Trigonal LiIBr2 from first principles

This crystal was built from KIBr2 (R-3m) by replacing K by Li.

Structure relaxed by r2SCAN in our DFT code. Also run on that structure: the hybrid HSE06 (VASP). Relaxed separately: PBEsol (our DFT code) and the machine-learned potential SevenNet-l3i5.

Computing times, on virtual CPUs of a shared AMD EPYC server
Method | k-points | One run
r2SCAN (our DFT code) | 7×7×7 | 24 s on 1 CPU
PBEsol (our DFT code) | 7×7×7 | 17 s on 1 CPU
rSCAN (Quantum ESPRESSO) | 7×7×7 | not given
TASK (VASP) | 7×7×7 | not given
DD-RSH-CAM (VASP) | 4×4×4 | not given
HSE06 (VASP) | 4×4×4 | not given
SevenNet-l3i5 | n/a | under 1 s on 1 CPU
One run is the wall time to compute the 4-atom cell from scratch, at fixed geometry with those k-points, plus any analysis of its bands, orbitals and charges, which differs between methods. One run of DD-RSH-CAM (VASP) leaves out the run for its permittivity.

The cell's proportions changed by 28% as it relaxed. Spin-orbit coupling is left out of the properties listed below, though the crystal holds I. The formation energy's elemental references include the Br2 molecule and the I2 molecule.

data_LiIBr2
_symmetry_space_group_name_H-M 'R-3m'
_symmetry_Int_Tables_number 166
_cell_length_a 4.224
_cell_length_b 4.224
_cell_length_c 24.479
_cell_angle_alpha 90
_cell_angle_beta 90
_cell_angle_gamma 120
loop_
_atom_site_label
_atom_site_fract_x
_atom_site_fract_y
_atom_site_fract_z
Li1 0 0 0
Br1 0 0 0.3887
I1 0 0 0.5

Li has 6 Br at 2.79 Å.

Property | r2SCAN | HSE06 | PBEsol | SevenNet-l3i5
Band gap (eV) | 0.98 | 1.74 | 0.62 | n/a
Formation energy (eV/atom) | −1.013 | n/a | −0.962 | −0.898
Volume per atom (Å³) | 31.52 | n/a | 30.31 | 30.78
Bulk modulus (GPa) | n/a | n/a | n/a | 15
Harmonic-mean electron mass (m_e) | 0.374 | n/a | 0.331 | n/a
Harmonic-mean hole mass (m_e) | 1.06 | n/a | 0.99 | n/a
Highest TO phonon at Γ (cm⁻¹) | 222 | n/a | 228 | 216

In r2SCAN the gap is indirect; the valence edge is mainly I p; the conduction edge is mainly I p and Br p. The hybrid DD-RSH-CAM in the program VASP disagrees on the band gap, giving 2.47 eV. Local-orbital LDA in the program SIESTA disagrees on the band gap, giving 0.11 eV.

At 0 K, r2SCAN finds no imaginary vibration at the zone centre, though PBEsol finds almost no stiffness against one strain.